Relaxed structures: Si5Ge2Sn3

One point defect at a time was put into Si5Ge2Sn3: Ge vacancy (next to 4 Si); Ge vacancy (next to 4 Sn). The perfect cell has 30 atoms. Its lattice was held, and the atoms relaxed.

Si5Ge2Sn3 (Imm2), relaxed in r2SCAN+rVV10:
{"group": "Imm2", "cell": {"a": 4.099, "b": 4.103, "c": 29.162}, "sites": [["Ge", "2a", 0, 0, 0.1035], ["Ge", "2b", 0, 0.5, 0.3447], ["Si", "2a", 0, 0, 0.2988], ["Si", "2a", 0, 0, 0.4963], ["Si", "2a", 0, 0, 0.7111], ["Si", "2a", 0, 0, 0.8904], ["Si", "2b", 0, 0.5, 0.7548], ["Sn", "2b", 0, 0.5, 0.1578], ["Sn", "2b", 0, 0.5, 0.549], ["Sn", "2b", 0, 0.5, 0.9434]]}

A neutral Ge vacancy (next to 4 Si) in Si5Ge2Sn3 (Imm2), 30-atom cell, relaxed in r2SCAN:
29
Lattice="4.1115 4.1149 0 8.223 -4.1149 0 2.0558 2.0574 -14.623" pbc="T T T"
Sn 12.333 2.047 -13.221
Sn 4.112 2.057 -13.246
Sn 8.225 2.068 -13.221
Ge 10.28 -2.054 -11.59
Ge 6.166 2.054 -11.59
Ge 10.279 2.057 -11.58
Sn 6.162 0.006 -9.964
Sn 10.285 -0.006 -9.964
Sn 6.167 4.115 -9.958
Si 4.118 0.032 -8.356
Si 8.223 0 -8.386
Si 4.105 4.082 -8.356
Si 8.23 -2.08 -7.105
Si 8.216 2.08 -7.105
Si 4.112 2.057 -6.967
Si 10.279 2.057 -5.87
Si 10.203 -2.044 -5.705
Si 6.243 2.044 -5.705
Ge 6.185 -0.042 -4.478
Ge 10.261 0.042 -4.478
Si 3.959 -0.09 -3.506
Si 4.264 4.204 -3.506
Si 8.223 0 -3.144
Sn 4.112 2.057 -1.926
Sn 8.242 -2.135 -1.699
Sn 8.204 2.135 -1.699
Si 6.108 2.05 -0.199
Si 2.115 2.065 -0.199
Si 6.167 -2.057 -0.141

A neutral Ge vacancy (next to 4 Si) in Si5Ge2Sn3 (Imm2), 30-atom cell, relaxed in PBEsol:
29
Lattice="4.1041 4.1057 0 8.2081 -4.1057 0 2.052 2.0529 -14.5612" pbc="T T T"
Sn 4.104 2.053 -13.196
Sn 8.221 2.056 -13.192
Sn 12.3 2.05 -13.192
Ge 10.249 -2.046 -11.532
Ge 6.167 2.046 -11.532
Ge 10.26 2.053 -11.521
Sn 6.156 0.002 -9.89
Sn 10.26 -0.002 -9.89
Sn 6.156 4.106 -9.886
Si 4.116 0.047 -8.272
Si 8.208 0 -8.289
Si 4.092 4.059 -8.272
Si 8.243 -2.088 -7.026
Si 8.173 2.088 -7.026
Si 4.104 2.053 -6.864
Si 10.26 2.053 -5.84
Si 1.986 1.944 -5.552
Si 6.222 2.162 -5.552
Ge 6.138 -0.022 -4.457
Ge 10.278 0.022 -4.457
Si 3.79 -0.074 -3.663
Si 4.418 4.179 -3.663
Si 8.208 0 -3.135
Sn 4.104 2.053 -1.99
Sn 8.253 -2.189 -1.749
Sn 8.163 2.189 -1.749
Si 6.156 -2.053 -0.206
Si 6.081 2.048 -0.227
Si 2.127 2.058 -0.227

A neutral Ge vacancy (next to 4 Si) in Si5Ge2Sn3 (Imm2), 30-atom cell, relaxed in r2SCAN+rVV10:
29
Lattice="4.0989 4.1029 0 8.1979 -4.1029 0 2.0495 2.0515 -14.5811" pbc="T T T"
Sn 12.294 2.039 -13.185
Sn 4.099 2.051 -13.215
Sn 8.201 2.064 -13.185
Ge 10.249 -2.048 -11.557
Ge 6.147 2.048 -11.557
Ge 10.247 2.051 -11.545
Sn 6.142 0.007 -9.933
Sn 10.254 -0.007 -9.933
Sn 6.148 4.103 -9.924
Si 8.198 0 -8.356
Si 4.108 0.041 -8.319
Si 4.09 4.062 -8.319
Si 8.208 -2.076 -7.082
Si 8.188 2.076 -7.082
Si 4.099 2.051 -6.913
Si 10.247 2.051 -5.857
Si 10.153 -2.069 -5.649
Si 6.242 2.069 -5.649
Ge 6.166 -0.043 -4.461
Ge 10.23 0.043 -4.461
Si 3.911 -0.11 -3.543
Si 4.287 4.213 -3.543
Si 8.198 0 -3.124
Sn 4.099 2.051 -1.961
Sn 8.22 -2.141 -1.696
Sn 8.176 2.141 -1.696
Si 6.077 2.042 -0.211
Si 2.121 2.061 -0.211
Si 6.148 -2.051 -0.144

A neutral Ge vacancy (next to 4 Sn) in Si5Ge2Sn3 (Imm2), 30-atom cell, relaxed in r2SCAN:
29
Lattice="4.1115 4.1149 0 8.223 -4.1149 0 2.0558 2.0574 -14.623" pbc="T T T"
Sn 12.737 2.021 -13.17
Sn 3.709 2.093 -13.17
Sn 8.223 2.057 -13.156
Ge 10.456 1.874 -11.596
Ge 5.99 2.241 -11.596
Sn 10.311 -0.41 -10.017
Sn 6.167 0 -10.045
Sn 6.135 4.525 -10.017
Si 4.099 0.011 -8.479
Si 8.235 -0.011 -8.479
Si 4.112 4.115 -8.432
Si 8.186 -2.052 -7.171
Si 4.149 2.052 -7.171
Si 8.223 2.057 -7.202
Si 2.056 2.057 -5.902
Si 6.179 2.05 -5.885
Si 10.267 2.064 -5.885
Ge 2.054 -0.003 -4.541
Ge 6.167 0 -4.546
Ge 10.281 0.003 -4.541
Si 4.119 -0.016 -3.217
Si 8.216 0.016 -3.217
Si 4.112 4.115 -3.182
Sn 8.212 -2.012 -1.654
Sn 4.122 2.012 -1.654
Sn 8.223 2.057 -1.626
Si 6.174 -2.077 -0.072
Si 2.056 2.057 -0.122
Si 6.161 2.077 -0.072

A neutral Ge vacancy (next to 4 Sn) in Si5Ge2Sn3 (Imm2), 30-atom cell, relaxed in PBEsol:
29
Lattice="4.1041 4.1057 0 8.2081 -4.1057 0 2.052 2.0529 -14.5612" pbc="T T T"
Sn 8.208 2.053 -13.105
Sn 12.735 2.012 -13.042
Sn 3.681 2.094 -13.042
Ge 10.426 1.875 -11.543
Ge 5.99 2.23 -11.543
Sn 10.294 -0.435 -10.034
Sn 6.156 0 -10
Sn 6.122 4.54 -10.034
Si 4.075 0.014 -8.46
Si 8.237 -0.014 -8.46
Si 4.104 4.106 -8.432
Si 8.174 -2.052 -7.161
Si 4.138 2.052 -7.161
Si 8.208 2.053 -7.188
Si 6.168 2.045 -5.875
Si 2.052 2.053 -5.893
Si 10.248 2.061 -5.875
Ge 2.05 -0.003 -4.527
Ge 6.156 0 -4.532
Ge 10.262 0.003 -4.527
Si 4.112 -0.015 -3.2
Si 8.2 0.015 -3.2
Si 4.104 4.106 -3.165
Sn 8.204 -2.01 -1.628
Sn 4.109 2.01 -1.628
Sn 8.208 2.053 -1.604
Si 6.166 -2.097 -0.05
Si 2.052 2.053 -0.078
Si 6.146 2.097 -0.05

A neutral Ge vacancy (next to 4 Sn) in Si5Ge2Sn3 (Imm2), 30-atom cell, relaxed in r2SCAN+rVV10:
29
Lattice="4.0989 4.1029 0 8.1979 -4.1029 0 2.0495 2.0515 -14.5811" pbc="T T T"
Sn 12.71 2.013 -13.116
Sn 3.686 2.09 -13.116
Sn 8.198 2.051 -13.118
Ge 10.425 1.865 -11.564
Ge 5.971 2.238 -11.564
Sn 10.281 -0.42 -10.003
Sn 6.148 0 -10.022
Sn 6.115 4.523 -10.003
Si 4.084 0.012 -8.462
Si 8.213 -0.012 -8.462
Si 4.099 4.103 -8.416
Si 8.16 -2.047 -7.155
Si 4.137 2.047 -7.155
Si 8.198 2.051 -7.186
Si 6.161 2.044 -5.87
Si 2.049 2.051 -5.887
Si 10.235 2.059 -5.87
Ge 2.048 -0.003 -4.528
Ge 6.148 0 -4.533
Ge 10.249 0.003 -4.528
Si 4.107 -0.016 -3.207
Si 8.19 0.016 -3.207
Si 4.099 4.103 -3.17
Sn 8.187 -2.005 -1.644
Sn 4.11 2.005 -1.644
Sn 8.198 2.051 -1.617
Si 6.154 -2.078 -0.065
Si 2.049 2.051 -0.112
Si 6.142 2.078 -0.065
